Relaxed structures: Co2Cu

In Co2Cu, every Cu atom was replaced by Ni or Pd. Each began in the structure of Co2Cu, and the atoms and the lattice relaxed within its symmetry.

Co2Pd (I4/mcm), spin-polarized, unstable to distortion according to a learned potential, relaxed in PBEsol (GPAW):
{"group": "I4/mcm", "cell": {"a": 5.637, "c": 4.995}, "sites": [["Co", "8h", 0.1353, 0.3647, 0.5], ["Pd", "4a", 0, 0, 0.25]]}

Co2Pd (I4/mcm), held on the lattice of Co2Cu, spin-polarized, relaxed in PBEsol (GPAW):
{"group": "I4/mcm", "cell": {"a": 5.525, "c": 4.487}, "sites": [["Co", "8h", 0.1352, 0.3648, 0], ["Pd", "4a", 0, 0, 0.25]]}
